Computed properties of NaLiV2S4 (P-3m1)

NaLiV2S4 was modelled from NaLiTa2S4 (P-3m1) by replacing Ta by V.

HSE06: hybrid DFT (our DFT code), gave the structure
r2SCAN: meta-GGA DFT (our DFT code), relaxed for itself
RPA@r2SCAN: random-phase approximation (VASP), at the HSE06 geometry
PET-OMAD-S: machine-learned potential, relaxed for itself

Computing times, on virtual CPUs of a shared AMD EPYC server
Method | k-points | One run
HSE06 (our DFT code) | 9×9×2 | 56 s on 2 CPUs
r2SCAN (our DFT code) | 9×9×2 | 24 s on 1 CPU
r2SCAN+D3(BJ) (our DFT code) | 9×9×2 | 11 s on 1 CPU
TM (VASP) | 9×9×2 | not given
RPA@r2SCAN (VASP) | n/a | not given
PET-OMAD-S | n/a | under 1 s on 1 CPU
PBEsol+DMFT (w2dynamics) | 12×12×2 | not given
One run is the wall time to compute the 8-atom cell from scratch, at fixed geometry with those k-points, plus any analysis of its bands, orbitals and charges, which differs between methods. The RPA's time for a cell covers about twenty starts of its program, on the primitive cell and several k-meshes, which count as one run. DMFT's k-points and times are for primitive cells, which can have fewer atoms, and one run covers its bands and all the iterations of its loop.

The formation energy's elemental references include the S8 molecule. The RPA's numerical error is about 5 meV per atom in a crystal with a clear gap and 15 in one without, or at times three times that, so it doesn't resolve smaller differences.

The crystal is trigonal (P-3m1). Its primitive cell in extended XYZ format, in Å:
8
Lattice="3.2346 0 0 -1.6173 2.8013 0 0 0 13.2799" pbc="T T T"
Li 0 0 6.64
Na 0 0 0
S 0 1.868 2.061
S 1.617 0.934 11.218
S 0 1.868 4.943
S 1.617 0.934 8.337
V 0 0 3.5
V 0 0 9.78

Property | Method and value
Band gap (eV) | HSE06 gives 0.87, r2SCAN gives 0.48
Formation energy (eV/atom) | HSE06 gives −1.236, r2SCAN gives −1.292, RPA@r2SCAN gives −1.347, PET-OMAD-S gives −1.211
Volume per atom (Å³) | HSE06 gives 15.04, r2SCAN gives 15.38, PET-OMAD-S gives 14.95
Bulk modulus (GPa) | HSE06 gives 87, r2SCAN gives 83, PET-OMAD-S gives 83
Harmonic-mean electron mass (m_e) | HSE06 gives 0.575, r2SCAN gives 0.883
Harmonic-mean hole mass (m_e) | HSE06 gives 1.01, r2SCAN gives 1.07
Shear modulus (GPa) | HSE06 gives 61, r2SCAN gives 59, PET-OMAD-S gives 54

In HSE06 the gap is indirect. Dynamical mean-field theory (PBEsol+DMFT in w2dynamics; U = 4.9 eV and J = 0.64 eV on V d; a static U of 3 eV on S p) describes the paramagnet at 600 K. Such results depend on U and J, and a gap is typically 0.6 eV off. The paramagnet is an insulator, whose states are 87% V d just below the gap and 81% just above. It has a gap of about 0.4 eV and no large unscreened d moment.

At 0 K, PBEsol in the program GPAW finds no imaginary vibration at the zone centre.